Orthorhombic CsCoNb2O7 from first principles

The starting structure is that of CsBiNb2O7 (Pmc21), with Bi replaced by Co.

Method
VASP relaxed the atoms and the lattice in PBE+U, with PBE PAW potentials (O, Co, Nb_pv, Cs_sv), a 520 eV cutoff, Gaussian smearing of 0.05 eV, U = 3.32 eV on Co d and 2×4×4 k-points along the computed cell's own vectors. r2SCAN was run once at that geometry, with no U, from the same starting spins. The spins are collinear and spin–orbit coupling is left out, so no moment has an orbital part. An atom's moment is the part within a sphere round it, so the atoms' moments needn't add up to the cell's. In a test, such moments on V to Ni lay typically 0.2 to 0.4 μB from measured ordered moments. In a test, a search of spin orders like the one below ended with antiparallel spins for three in four known antiferromagnets, and with parallel ones for seven in eight ferromagnets.

Computing times, on virtual CPUs of a shared Intel Xeon server
Method | k-points | Work | Runs | Total CPU time
PBE+U (VASP) | 2×4×4 | 1 cell of 22 atoms, relaxed | 27 | 21 h
r2SCAN (VASP) | 2×4×4 | 1 cell of 22 atoms, fixed geometry | 1 | 1.7 h
A total includes any relaxation, mostly from another method's geometry, and further runs for band edges, spin states, other properties or references, whose cells and meshes can differ.

A machine-learned potential finds that the relaxed structure, once disturbed, distorts and gains about 5 meV per atom or more. The PBE+U formation energy is against the pure elements, each relaxed by the same method but with no U on Co. It includes the fitted corrections of Wang et al. (2021) that the Materials Project uses: −0.687 eV for each O and −1.638 eV for each Co. In a test on known compounds, such values lay typically 0.05 eV per atom from measured enthalpies, and over 0.18 in one case of ten. It doesn't show whether the crystal is stable against other compounds.

Results
Property | Method and value
Net spin moment of the 22-atom cell | PBE+U gives 0.00 μB, r2SCAN gives 0.01 μB
Formation energy | PBE+U gives −2.452 eV/atom
Volume | PBE+U gives 14.35 Å³ per atom

In PBE+U the state given has antiparallel spins that cancel, and a gap at the computed k-points. Its spins started with sizes of 0.6 μB on Co. The crystal was first relaxed from a start with parallel spins, and one other pattern of signs was then tried at that geometry. That lay 31 meV per atom of Co below the first state, so it was relaxed in its turn and is the one given. The first had parallel spins, with a net moment of 8.00 μB for this cell. An order that wasn't tried may lie lower. The relaxation kept the symmetry of the atoms and their starting spins. Any distortions of under 0.02 Å were then averaged out.

Structure
The crystal is orthorhombic (Pmc21). Its 22-atom cell in POSCAR format:
CsCoNb2O7
1.0
11.321 0 0
0 5.2443 0
0 0 5.3158
O Co Nb Cs
14 2 4 2
Direct
0.8058 0.4167 0.0961
0.8804 0.9139 0.9347
0.346 0.8229 0.2335
0.1196 0.9139 0.9347
0.1196 0.0861 0.4347
0 0.6197 0.3636
0.654 0.1771 0.7335
0.8058 0.5833 0.5961
0 0.3803 0.8636
0.1942 0.5833 0.5961
0.654 0.8229 0.2335
0.346 0.1771 0.7335
0.1942 0.4167 0.0961
0.8804 0.0861 0.4347
0 0.2793 0.2206
0 0.7207 0.7206
0.8091 0.246 0.7563
0.1909 0.754 0.2563
0.8091 0.754 0.2563
0.1909 0.246 0.7563
0.5 0.2675 0.2316
0.5 0.7325 0.7316

Spin moments in μB, in the same order of atoms:
PBE+U: 0.05 −0.09 0.00 −0.09 0.09 −0.02 0.00 −0.05 0.02 −0.05 0.00 0.00 0.05 0.09 3.00 −3.00 0.00 0.00 0.00 0.00 0.00 0.00
r2SCAN: 0.06 −0.11 0.00 −0.11 0.11 −0.01 0.00 −0.06 0.01 −0.06 0.00 0.00 0.06 0.11 2.94 −2.94 0.01 −0.01 −0.01 0.01 0.00 0.00